Crystal record: Y4AlGa3O12 (P-1)

This crystal was built from YGaO3 (Pnma) by replacing 25% of the Ga by Al in an ordered pattern.

The geometry is from HSE06 (our DFT code, 420 eV cutoff) under symmetry constraints. Values from r2SCAN (our DFT code) and the machine-learned potential MACE-MPA-0+D3(BJ) follow a separate relaxation.

Computing times, on virtual CPUs of a shared AMD EPYC server
Method | k-points | One run
HSE06 (our DFT code) | 3×2×3 | 82 s on 1 CPU
r2SCAN (our DFT code) | 4×3×4 | 69 s on 1 CPU
mBJ (VASP) | 4×3×4 | not given
HISS (our DFT code) | 3×2×3 | 98 s on 1 CPU
HSE06+BSE (VASP) | 4×3×4 | not given
MACE-MPA-0+D3(BJ) | n/a | under 1 s on 1 CPU
One run is the wall time to compute the 20-atom cell from scratch, at fixed geometry with those k-points, plus any analysis of its bands, orbitals and charges, which differs between methods. Semilocal runs correct the energies, forces and stresses of HSE06 (our DFT code) and HISS (our DFT code) for a coarse k-mesh, and a single run's time leaves them out. The time of a method with +BSE in its name includes its semilocal bands and screening, but not the run whose gap it borrows.

The HSE06 k-mesh is coarse, which can put its gap about 0.05 eV off.

data_Y4AlGa3O12
_symmetry_space_group_name_H-M 'P-1'
_symmetry_Int_Tables_number 2
_cell_length_a 5.228
_cell_length_b 5.484
_cell_length_c 7.497
_cell_angle_alpha 89.96
_cell_angle_beta 89.98
_cell_angle_gamma 90
loop_
_atom_site_label
_atom_site_fract_x
_atom_site_fract_y
_atom_site_fract_z
O1 0.6034 0.4663 0.2488
O2 0.1012 0.0329 0.7562
O3 0.6955 0.1968 0.5544
O4 0.195 0.3028 0.4466
O5 0.1939 0.2951 0.0526
O6 0.2954 0.8052 0.0515
Al1 0 0 0
Ga1 0.5 0.5 0
Ga2 0.5 0.5 0.5
Ga3 0 0 0.5
Y1 0.4836 0.0643 0.2477
Y2 0.0177 0.566 0.2481

At 0 K, HSE06 finds no imaginary vibration at the zone centre. Its HSE06 energy of mixing from YGaO3 and YAlO3 in the Pnma structure is +4 meV/atom.

Band gap (eV): HSE06 gives 6.29, r2SCAN gives 5.23
Formation energy (eV/atom): HSE06 gives −3.005, r2SCAN gives −3.164, MACE-MPA-0+D3(BJ) gives −3.109
Volume per atom (Å³): HSE06 gives 10.75, r2SCAN gives 10.79, MACE-MPA-0+D3(BJ) gives 10.96
Bulk modulus (GPa): MACE-MPA-0+D3(BJ) gives 191
Harmonic-mean electron mass (m_e): r2SCAN gives 0.504
Shear modulus (GPa): MACE-MPA-0+D3(BJ) gives 93

In HSE06 the gap is direct. Excitons were added by the Bethe-Salpeter equation (HSE06+BSE, in VASP), on PBEsol bands moved rigidly to the gap of HSE06. The equation's k-mesh and limited bands can put its refractive index 5% off, or 10% near the absorption edge. HSE06's gap is often 1 to 3 eV too narrow in a wide-gap crystal, and about 1 eV in a thin film, which puts the excitons too low by as much, and an index up to 15% too high. In HSE06+BSE, the mean refractive index at 589 nm is 2.09.